Relaxed structures: In2Ga4PSb5

In In2Ga4PSb5, every Ga atom was replaced by B or Al. Each began in the structure of In2Ga4PSb5, and the atoms and the lattice relaxed within its symmetry.

In2Ga4PSb5 (P3m1), relaxed in BEEF-vdW (VASP):
{"group": "P3m1", "cell": {"a": 4.434, "c": 22.028}, "sites": [["Ga", "1b", "1/3", "2/3", 0.0049], ["Ga", "1b", "1/3", "2/3", 0.6575], ["Ga", "1c", "2/3", "1/3", 0.1701], ["Ga", "1c", "2/3", "1/3", 0.4929], ["In", "1b", "1/3", "2/3", 0.3456], ["In", "1c", "2/3", "1/3", 0.8327], ["P", "1b", "1/3", "2/3", 0.4635], ["Sb", "1b", "1/3", "2/3", 0.1286], ["Sb", "1b", "1/3", "2/3", 0.7806], ["Sb", "1c", "2/3", "1/3", 0.2927], ["Sb", "1c", "2/3", "1/3", 0.6171], ["Sb", "1c", "2/3", "1/3", 0.9637]]}

In2Ga4PSb5 (P3m1), relaxed in r2SCAN+D4 (VASP):
{"group": "P3m1", "cell": {"a": 4.326, "c": 21.536}, "sites": [["Ga", "1b", "1/3", "2/3", 0.005], ["Ga", "1b", "1/3", "2/3", 0.6579], ["Ga", "1c", "2/3", "1/3", 0.1695], ["Ga", "1c", "2/3", "1/3", 0.4932], ["In", "1b", "1/3", "2/3", 0.3453], ["In", "1c", "2/3", "1/3", 0.8332], ["P", "1b", "1/3", "2/3", 0.4638], ["Sb", "1b", "1/3", "2/3", 0.1283], ["Sb", "1b", "1/3", "2/3", 0.7807], ["Sb", "1c", "2/3", "1/3", 0.292], ["Sb", "1c", "2/3", "1/3", 0.6171], ["Sb", "1c", "2/3", "1/3", 0.9638]]}

In2B4PSb5 (P3m1), unstable to distortion according to a learned potential, relaxed in PBEsol (VASP):
{"group": "P3m1", "cell": {"a": 3.466, "c": 24.275}, "sites": [["B", "1b", "1/3", "2/3", 0.0249], ["B", "1b", "1/3", "2/3", 0.6432], ["B", "1c", "2/3", "1/3", 0.1542], ["B", "1c", "2/3", "1/3", 0.5106], ["In", "1b", "1/3", "2/3", 0.3761], ["In", "1c", "2/3", "1/3", 0.86], ["P", "1b", "1/3", "2/3", 0.4883], ["Sb", "1b", "1/3", "2/3", 0.1174], ["Sb", "1b", "1/3", "2/3", 0.7355], ["Sb", "1c", "2/3", "1/3", 0.2464], ["Sb", "1c", "2/3", "1/3", 0.6069], ["Sb", "1c", "2/3", "1/3", 0.9864]]}

In2Al4PSb5 (P3m1), relaxed in PBEsol (VASP):
{"group": "P3m1", "cell": {"a": 4.346, "c": 21.57}, "sites": [["Al", "1b", "1/3", "2/3", 0.0045], ["Al", "1b", "1/3", "2/3", 0.6572], ["Al", "1c", "2/3", "1/3", 0.1706], ["Al", "1c", "2/3", "1/3", 0.4912], ["In", "1b", "1/3", "2/3", 0.3463], ["In", "1c", "2/3", "1/3", 0.8329], ["P", "1b", "1/3", "2/3", 0.4647], ["Sb", "1b", "1/3", "2/3", 0.1288], ["Sb", "1b", "1/3", "2/3", 0.7809], ["Sb", "1c", "2/3", "1/3", 0.2939], ["Sb", "1c", "2/3", "1/3", 0.6157], ["Sb", "1c", "2/3", "1/3", 0.9631]]}

In2Al4PSb5 (P3m1), relaxed in BEEF-vdW (VASP):
{"group": "P3m1", "cell": {"a": 4.413, "c": 21.979}, "sites": [["Al", "1b", "1/3", "2/3", 0.005], ["Al", "1b", "1/3", "2/3", 0.6571], ["Al", "1c", "2/3", "1/3", 0.1703], ["Al", "1c", "2/3", "1/3", 0.492], ["In", "1b", "1/3", "2/3", 0.3462], ["In", "1c", "2/3", "1/3", 0.8329], ["P", "1b", "1/3", "2/3", 0.4646], ["Sb", "1b", "1/3", "2/3", 0.1287], ["Sb", "1b", "1/3", "2/3", 0.7802], ["Sb", "1c", "2/3", "1/3", 0.293], ["Sb", "1c", "2/3", "1/3", 0.6159], ["Sb", "1c", "2/3", "1/3", 0.9638]]}

In2Al4PSb5 (P3m1), relaxed in r2SCAN+D4 (VASP):
{"group": "P3m1", "cell": {"a": 4.343, "c": 21.595}, "sites": [["Al", "1b", "1/3", "2/3", 0.0046], ["Al", "1b", "1/3", "2/3", 0.6578], ["Al", "1c", "2/3", "1/3", 0.1702], ["Al", "1c", "2/3", "1/3", 0.4922], ["In", "1b", "1/3", "2/3", 0.3456], ["In", "1c", "2/3", "1/3", 0.8329], ["P", "1b", "1/3", "2/3", 0.4643], ["Sb", "1b", "1/3", "2/3", 0.1286], ["Sb", "1b", "1/3", "2/3", 0.7809], ["Sb", "1c", "2/3", "1/3", 0.2933], ["Sb", "1c", "2/3", "1/3", 0.6162], ["Sb", "1c", "2/3", "1/3", 0.9632]]}

In2Al4PSb5 (P3m1), held on the lattice of In2Ga4PSb5, relaxed in r2SCAN (VASP):
{"group": "P3m1", "cell": {"a": 4.347, "c": 21.615}, "sites": [["Al", "1b", "1/3", "2/3", 0.0046], ["Al", "1b", "1/3", "2/3", 0.6577], ["Al", "1c", "2/3", "1/3", 0.1703], ["Al", "1c", "2/3", "1/3", 0.4921], ["In", "1b", "1/3", "2/3", 0.3458], ["In", "1c", "2/3", "1/3", 0.833], ["P", "1b", "1/3", "2/3", 0.4643], ["Sb", "1b", "1/3", "2/3", 0.1286], ["Sb", "1b", "1/3", "2/3", 0.7809], ["Sb", "1c", "2/3", "1/3", 0.2933], ["Sb", "1c", "2/3", "1/3", 0.6162], ["Sb", "1c", "2/3", "1/3", 0.9632]]}

In2Al4PSb5 (P3m1), held on the lattice of In2Ga4PSb5, relaxed in PBEsol (VASP):
{"group": "P3m1", "cell": {"a": 4.329, "c": 21.511}, "sites": [["Al", "1b", "1/3", "2/3", 0.0046], ["Al", "1b", "1/3", "2/3", 0.6572], ["Al", "1c", "2/3", "1/3", 0.1706], ["Al", "1c", "2/3", "1/3", 0.4911], ["In", "1b", "1/3", "2/3", 0.3465], ["In", "1c", "2/3", "1/3", 0.833], ["P", "1b", "1/3", "2/3", 0.4648], ["Sb", "1b", "1/3", "2/3", 0.1287], ["Sb", "1b", "1/3", "2/3", 0.7808], ["Sb", "1c", "2/3", "1/3", 0.2939], ["Sb", "1c", "2/3", "1/3", 0.6156], ["Sb", "1c", "2/3", "1/3", 0.963]]}
